Relaxed structures: V2WNb2C5

Biaxial strain was applied to V2WNb2C5 in the (0001) plane. Positive strain is tensile. Indices refer to the conventional cell of the ordered crystal (R-3m). The atoms and the rest of the lattice relaxed, so that the only stress is the imposed one.

V2WNb2C5 (R-3m), -2% biaxial strain in the (0001) plane, relaxed in PBEsol (VASP):
{"group": "R-3m", "cell": {"a": 2.989, "c": 37.819}, "sites": [["C", "3a", 0, 0, 0], ["C", "6c", 0, 0, 0.2006], ["C", "6c", 0, 0, 0.3948], ["Nb", "6c", 0, 0, 0.0965], ["V", "6c", 0, 0, 0.3018], ["W", "3b", 0, 0, 0.5]]}

V2WNb2C5 (R-3m), -1% biaxial strain in the (0001) plane, relaxed in PBEsol (VASP):
{"group": "R-3m", "cell": {"a": 3.02, "c": 37.474}, "sites": [["C", "3a", 0, 0, 0], ["C", "6c", 0, 0, 0.2005], ["C", "6c", 0, 0, 0.395], ["Nb", "6c", 0, 0, 0.0967], ["V", "6c", 0, 0, 0.302], ["W", "3b", 0, 0, 0.5]]}

V2WNb2C5 (R-3m), +1% biaxial strain in the (0001) plane, relaxed in PBEsol (VASP):
{"group": "R-3m", "cell": {"a": 3.081, "c": 36.813}, "sites": [["C", "3a", 0, 0, 0], ["C", "6c", 0, 0, 0.2004], ["C", "6c", 0, 0, 0.3954], ["Nb", "6c", 0, 0, 0.097], ["V", "6c", 0, 0, 0.3024], ["W", "3b", 0, 0, 0.5]]}

V2WNb2C5 (R-3m), +2% biaxial strain in the (0001) plane, relaxed in PBEsol (VASP):
{"group": "R-3m", "cell": {"a": 3.111, "c": 36.508}, "sites": [["C", "3a", 0, 0, 0], ["C", "6c", 0, 0, 0.2004], ["C", "6c", 0, 0, 0.3956], ["Nb", "6c", 0, 0, 0.0971], ["V", "6c", 0, 0, 0.3026], ["W", "3b", 0, 0, 0.5]]}

V2WNb2C5 (R-3m), +2% biaxial strain in the (0001) plane, other dimensions held, relaxed in PBEsol (VASP):
{"group": "R-3m", "cell": {"a": 3.111, "c": 37.132}, "sites": [["C", "3a", 0, 0, 0], ["C", "6c", 0, 0, 0.2003], ["C", "6c", 0, 0, 0.3957], ["Nb", "6c", 0, 0, 0.0972], ["V", "6c", 0, 0, 0.3023], ["W", "3b", 0, 0, 0.5]]}
